Relaxed structures: Au2CuIn2Sn

In Au2CuIn2Sn, every In atom was replaced by Pd, Ag or Sb. Each began in the structure of Au2CuIn2Sn, and the atoms and the lattice relaxed within its symmetry.

Au2CuIn2Sn (R3m), relaxed in r2SCAN:
{"group": "R3m", "cell": {"a": 4.493, "c": 22.579}, "sites": [["Au", "3a", 0, 0, 0.5027], ["Au", "3a", 0, 0, 0.9993], ["Cu", "3a", 0, 0, 0.6255], ["In", "3a", 0, 0, 0.1226], ["In", "3a", 0, 0, 0.3681], ["Sn", "3a", 0, 0, 0.8818]]}

Au2CuIn2Sn (R3m), relaxed in HSE06:
{"group": "R3m", "cell": {"a": 4.532, "c": 22.416}, "sites": [["Au", "3a", 0, 0, 0.5021], ["Au", "3a", 0, 0, 0.9996], ["Cu", "3a", 0, 0, 0.6259], ["In", "3a", 0, 0, 0.1238], ["In", "3a", 0, 0, 0.368], ["Sn", "3a", 0, 0, 0.8805]]}

Au2CuPd2Sn (R3m), unstable to distortion according to a learned potential, relaxed in r2SCAN:
{"group": "R3m", "cell": {"a": 4.356, "c": 19.001}, "sites": [["Au", "3a", 0, 0, 0.5464], ["Au", "3a", 0, 0, 0.9645], ["Cu", "3a", 0, 0, 0.6809], ["Pd", "3a", 0, 0, 0.1108], ["Pd", "3a", 0, 0, 0.3788], ["Sn", "3a", 0, 0, 0.8185]]}

Au2CuPd2Sn (R3m), unstable to distortion according to a learned potential, relaxed in HSE06:
{"group": "R3m", "cell": {"a": 4.381, "c": 18.893}, "sites": [["Au", "3a", 0, 0, 0.0361], ["Au", "3a", 0, 0, 0.4555], ["Cu", "3a", 0, 0, 0.3201], ["Pd", "3a", 0, 0, 0.6187], ["Pd", "3a", 0, 0, 0.8869], ["Sn", "3a", 0, 0, 0.1829]]}

Au2CuAg2Sn (R3m), unstable to distortion according to a learned potential, relaxed in r2SCAN:
{"group": "R3m", "cell": {"a": 4.555, "c": 20.527}, "sites": [["Ag", "3a", 0, 0, 0.1232], ["Ag", "3a", 0, 0, 0.3697], ["Au", "3a", 0, 0, 0.5088], ["Au", "3a", 0, 0, 0.9914], ["Cu", "3a", 0, 0, 0.6442], ["Sn", "3a", 0, 0, 0.8627]]}

Au2CuAg2Sn (R3m), unstable to distortion according to a learned potential, relaxed in HSE06 (doubtful: this method may have relaxed the cell to another structure than the given one):
{"group": "R3m", "cell": {"a": 4.554, "c": 19.021}, "sites": [["Ag", "3a", 0, 0, 0.1099], ["Ag", "3a", 0, 0, 0.373], ["Au", "3a", 0, 0, 0.5441], ["Au", "3a", 0, 0, 0.966], ["Cu", "3a", 0, 0, 0.6822], ["Sn", "3a", 0, 0, 0.8248]]}

Au2CuSb2Sn (R3m), unstable to distortion according to a learned potential, relaxed in r2SCAN (doubtful: it relaxed to a cell whose proportions differ from the given one's by over 8%):
{"group": "R3m", "cell": {"a": 4.393, "c": 26.221}, "sites": [["Au", "3a", 0, 0, 0.512], ["Au", "3a", 0, 0, 0.9872], ["Cu", "3a", 0, 0, 0.628], ["Sb", "3a", 0, 0, 0.131], ["Sb", "3a", 0, 0, 0.3567], ["Sn", "3a", 0, 0, 0.8852]]}

Au2CuSb2Sn (R3m), unstable to distortion according to a learned potential, relaxed in HSE06:
{"group": "R3m", "cell": {"a": 4.527, "c": 23.549}, "sites": [["Au", "3a", 0, 0, 0.0024], ["Au", "3a", 0, 0, 0.4934], ["Cu", "3a", 0, 0, 0.375], ["Sb", "3a", 0, 0, 0.6379], ["Sb", "3a", 0, 0, 0.8751], ["Sn", "3a", 0, 0, 0.1162]]}

Au2CuPd2Sn (R3m), held on the lattice of Au2CuIn2Sn, relaxed in PBEsol (doubtful: a control may not isolate what it is meant to, or may not be quite as described):
{"group": "R3m", "cell": {"a": 4.465, "c": 22.475}, "sites": [["Au", "3a", 0, 0, 0.0202], ["Au", "3a", 0, 0, 0.5187], ["Cu", "3a", 0, 0, 0.2807], ["Pd", "3a", 0, 0, 0.6387], ["Pd", "3a", 0, 0, 0.8998], ["Sn", "3a", 0, 0, 0.1419]]}

Au2CuPd2Sn (R3m), held on the lattice of Au2CuIn2Sn, relaxed in r2SCAN (doubtful: a control may not isolate what it is meant to, or may not be quite as described):
{"group": "R3m", "cell": {"a": 4.494, "c": 22.573}, "sites": [["Au", "3a", 0, 0, 0.4824], ["Au", "3a", 0, 0, 0.9795], ["Cu", "3a", 0, 0, 0.7176], ["Pd", "3a", 0, 0, 0.1005], ["Pd", "3a", 0, 0, 0.3617], ["Sn", "3a", 0, 0, 0.8583]]}

Au2CuPd2Sn (R3m), held on the lattice of Au2CuIn2Sn, relaxed in HSE06 (doubtful: a control may not isolate what it is meant to, or may not be quite as described):
{"group": "R3m", "cell": {"a": 4.532, "c": 22.421}, "sites": [["Au", "3a", 0, 0, 0.4825], ["Au", "3a", 0, 0, 0.979], ["Cu", "3a", 0, 0, 0.7189], ["Pd", "3a", 0, 0, 0.1029], ["Pd", "3a", 0, 0, 0.3611], ["Sn", "3a", 0, 0, 0.8556]]}
